Crystal record: TaNb2CN2 (C2/m)

The starting structure is that of NbN (Fm-3m), with 1/3 of the Nb replaced by Ta and 1/3 of the N replaced by C in one ordered arrangement.

The geometry is from PBE (VASP, 520 eV cutoff) under symmetry constraints. Values from the machine-learned potential MACE-MPA-0 follow a separate relaxation.

Computing times, on virtual CPUs of a shared server
Method | k-points | One run
PBE (VASP) | 10×6×10 | 4.2 min on 8 CPUs
r2SCAN (VASP) | 10×6×10 | 4.7 min on 8 CPUs
MACE-MPA-0 | n/a | under 1 s on 1 CPU
One run is the wall time to compute the 12-atom cell from scratch, at fixed geometry with those k-points, plus any analysis of its bands, orbitals and charges, which differs between methods.

A machine-learned potential finds that this structure, once disturbed, distorts and gains at least 25 meV per atom. The density of states is a broadened average over interpolated bands, and can be 20% or more from the value at the Fermi level itself. The formation energy's elemental references include diamond-cubic C. The k-mesh alone can make changes of about 3% in the density of states, so its trend here is hardly resolved.

The crystal is monoclinic (C2/m). Its primitive cell in POSCAR format:
TaNb2CN2
1.0
0 3.134 0
-1.8069 0 5.1095
6.403 -1.567 5.1373
C N Nb Ta
2 4 4 2
Direct
0.7498 0.7453 0.4996
0.2502 0.2547 0.5004
0.4157 0.4159 0.8313
0.0833 0.0817 0.1666
0.9167 0.9183 0.8334
0.5843 0.5841 0.1687
0.5 0 0
0 0.5 0
0.6705 0.1615 0.341
0.3295 0.8385 0.659
0.1686 0.6667 0.3372
0.8314 0.3333 0.6628

At 0 K, MACE-MPA-0 finds it unstable, with imaginary vibration at the zone centre (down to 101i cm⁻¹).

Property | Method and value
Formation energy (eV/atom) | PBE gives −0.875, MACE-MPA-0 gives −0.845
Volume per atom (Å³) | PBE gives 10.97, MACE-MPA-0 gives 11.11
Bulk modulus (GPa) | MACE-MPA-0 gives 332
Density of states within 0.4 eV of E_F (states/eV per atom) | PBE gives 0.43

It has no band gap in PBE, and the states at the Fermi level are mainly Nb d. Local-orbital PBEsol in the program SIESTA disagrees on the formation energy, giving −1.160 eV/atom.